TiTaNi2Al3Si (Pmm2)

TiTaNi2Al3Si was modelled from TiMoNi2Al4 (Pmm2; itself made from TiMoAl6 by substitution) by replacing Mo by Ta, then replacing 25% of the Al by Si in an ordered pattern.

Our DFT code relaxed the cell in r2SCAN, with our DFT code's soft PAW datasets, plane waves to 500 eV, Gaussian smearing of 0.1 eV. A copy was also relaxed with PBEsol (our DFT code) and the machine-learned potential MACE-MPA-0.

Computing times, on virtual CPUs of a shared AMD EPYC server
Method | k-points | One run
r2SCAN (our DFT code) | 12×8×4 | 79 s on 1 CPU
PBEsol (our DFT code) | 12×8×4 | 66 s on 1 CPU
r2SCAN (our DFT code, second run) | 12×8×4 | 69 s on 1 CPU
MACE-MPA-0 | n/a | under 1 s on 1 CPU
One run is the wall time to compute the 8-atom cell from scratch, at fixed geometry with those k-points, plus any analysis of its bands, orbitals and charges, which differs between methods.

The cell's proportions changed by 30% as it relaxed. The properties listed below are for a state with no moment on Ni. The density of states is a broadened average over interpolated bands, and can be 20% or more from the value at the Fermi level itself.

Property | Method and value
Formation energy (eV/atom) | r2SCAN gives −0.359, PBEsol gives −0.373, MACE-MPA-0 gives −0.389
Volume per atom (Å³) | r2SCAN gives 14.07, PBEsol gives 13.95, MACE-MPA-0 gives 14.10
Bulk modulus (GPa) | r2SCAN gives 157, PBEsol gives 156, MACE-MPA-0 gives 158
Density of states within 0.4 eV of E_F (states/eV per atom) | r2SCAN gives 0.62, PBEsol gives 0.67
Shear modulus (GPa) | r2SCAN gives 64, PBEsol gives 57, MACE-MPA-0 gives 59

It has no band gap in r2SCAN. Local-orbital LDA in the program SIESTA has no result, as it relaxes the crystal to another structure. RPA@r2SCAN in the program VASP has no result, as it didn't converge within the allowed steps.

At 0 K, PBEsol finds no imaginary vibration at the zone centre.

The crystal is orthorhombic (Pmm2). Its primitive cell in fractional coordinates:
a, b, c = 3.402, 3.844, 8.607 Å; α, β, γ = 90°, 90°, 90°
Si 0.5 0.5 0.9409
Al 0 0.5 0.2552
Al 0.5 0 0.74
Al 0.5 0 0.2779
Ti 0.5 0.5 0.5131
Ni 0 0 0.5211
Ni 0 0.5 0.7426
Ta 0 0 0.0092